Computed properties of ZrTiFe2Ir2Ga2 (P-4m2)

This crystal was modelled from ZrTiFe2Ir2Al2 (P-4m2) by replacing Al by Ga.

VASP relaxed the cell in r2SCAN, with PBE PAW potentials (Ti_sv, Fe, Ga_d, Zr_sv, Ir), a 450 eV cutoff, Gaussian smearing of 0.1 eV. That geometry also served for the hybrid HSE06 (VASP). A copy was also relaxed with PBEsol (VASP).

Computing times, on virtual CPUs of a shared Intel Xeon server
Method | k-points | One run
r2SCAN (VASP) | 8×8×6 | 2.8 min on 2 CPUs
PBEsol (VASP) | 8×8×6 | 87 s on 2 CPUs
HLE17 (VASP) | 8×8×6 | 42 min on 1 CPU
revTPSS (VASP) | 8×8×6 | 6 min on 1 CPU
HSE06 (VASP) | 8×8×6 | 37 min on 16 CPUs
HSE12 (VASP) | 5×5×3 | 9.3 min on 16 CPUs
One run is the wall time to compute the 8-atom cell from scratch, at fixed geometry with those k-points, plus any analysis of its bands, orbitals and charges, which differs between methods. HSE06 (VASP) takes its exact exchange from every second k-point along each axis.

The properties listed below are for a state with no moment on Fe. Spin-orbit coupling is left out of the properties listed below, though the crystal holds Ir. The density of states is a broadened average over interpolated bands, and can be 20% or more from the value at the Fermi level itself.

Method | Band gap (eV) | Formation energy (eV/atom) | Volume per atom (Å³) | Density of states at E_F (states/eV per atom)
r2SCAN | 0.19 | −0.559 | 14.01 | n/a
HSE06 | 1.29 | n/a | n/a | n/a
PBEsol | 0.00 | −0.612 | 13.77 | 0.19

The r2SCAN gap is so narrow that the bands may be crossed or inverted. The hybrid HSE12 in the program VASP disagrees on the band gap, giving 1.76 eV.

At 0 K, the machine-learned potential PET-OMat-S finds no imaginary vibration in a supercell of 64 atoms.

The crystal is tetragonal (P-4m2). Its primitive cell in JSON:
{"lattice_angstrom": [[4.2873, 0.0, 0.0], [0.0, 4.2873, 0.0], [0.0, 0.0, 6.0981]], "species": ["Ga", "Ga", "Ti", "Fe", "Fe", "Zr", "Ir", "Ir"], "fractional": [[0.5, 0.5, 0.0], [0.0, 0.0, 0.5], [0.5, 0.5, 0.5], [0.0, 0.5, 0.2612], [0.5, 0.0, 0.7388], [0.0, 0.0, 0.0], [0.0, 0.5, 0.7389], [0.5, 0.0, 0.2611]]}